Relaxed structures: TlGaBi2

In TlGaBi2, every Bi atom was replaced by As or Sb. Each began in the structure of TlGaBi2, and the atoms and the lattice relaxed within its symmetry.

TlGaBi2 (P4/mmm), relaxed in PBEsol (GPAW):
{"group": "P4/mmm", "cell": {"a": 3.65, "c": 8.116}, "sites": [["Bi", "2h", 0.5, 0.5, 0.2149], ["Ga", "1a", 0, 0, 0], ["Tl", "1b", 0, 0, 0.5]]}

TlGaAs2 (P4/mmm), unstable to distortion according to a learned potential, relaxed in PBEsol (GPAW):
{"group": "P4/mmm", "cell": {"a": 3.619, "c": 6.724}, "sites": [["As", "2h", 0.5, 0.5, 0.1825], ["Ga", "1a", 0, 0, 0], ["Tl", "1b", 0, 0, 0.5]]}

TlGaSb2 (P4/mmm), held on the lattice of TlGaBi2, relaxed in PBEsol (GPAW):
{"group": "P4/mmm", "cell": {"a": 3.649, "c": 8.117}, "sites": [["Ga", "1a", 0, 0, 0], ["Sb", "2h", 0.5, 0.5, 0.1951], ["Tl", "1b", 0, 0, 0.5]]}
